Computed properties of AuFeO2 (C2/m)

This crystal was derived from CuCrO2 (R-3m) by replacing Cu by Au, then replacing Cr by Fe.

We optimised the atoms and lattice with plane-wave PBEsol in VASP, keeping the symmetry.

Computing times, on virtual CPUs of a shared Intel Xeon server
Method | k-points | One run
PBEsol (VASP) | 8×13×6 | 6.7 min on 2 CPUs
One run is the wall time to compute the 8-atom cell from scratch, at fixed geometry with those k-points, plus any analysis of its bands, orbitals and charges, which differs between methods.

A machine-learned potential finds that this structure, once disturbed, distorts and gains at least 7 meV per atom. PBEsol often misses the gap of magnetic compounds like this one. The density of states is a broadened average over interpolated bands, and can be 20% or more from the value at the Fermi level itself. Bulk AuFeO2 was computed with one antiparallel order, which can lower its symmetry. At its relaxed geometry under PBEsol, the parallel order ends about 100 meV per magnetic atom higher, and no other order was tried.

Monoclinic, C2/m (No. 12), with a = 5.284 Å, b = 2.902 Å, c = 6.404 Å, β = 106.5°
O 4i (0.107, 0, 0.333)
Fe 2d (0, 1/2, 1/2)
Au 2a (0, 0, 0)

Method | Formation energy (eV/atom) | Volume per atom (Å³) | Density of states within 0.4 eV of E_F (states/eV per atom)
PBEsol | −0.797 | 11.77 | 0.74

It has no band gap in PBEsol, and the states at the Fermi level are mainly Fe d.

The machine-learned potential MACE-MPA-0 relaxes the crystal into a higher symmetry, or very nearly so.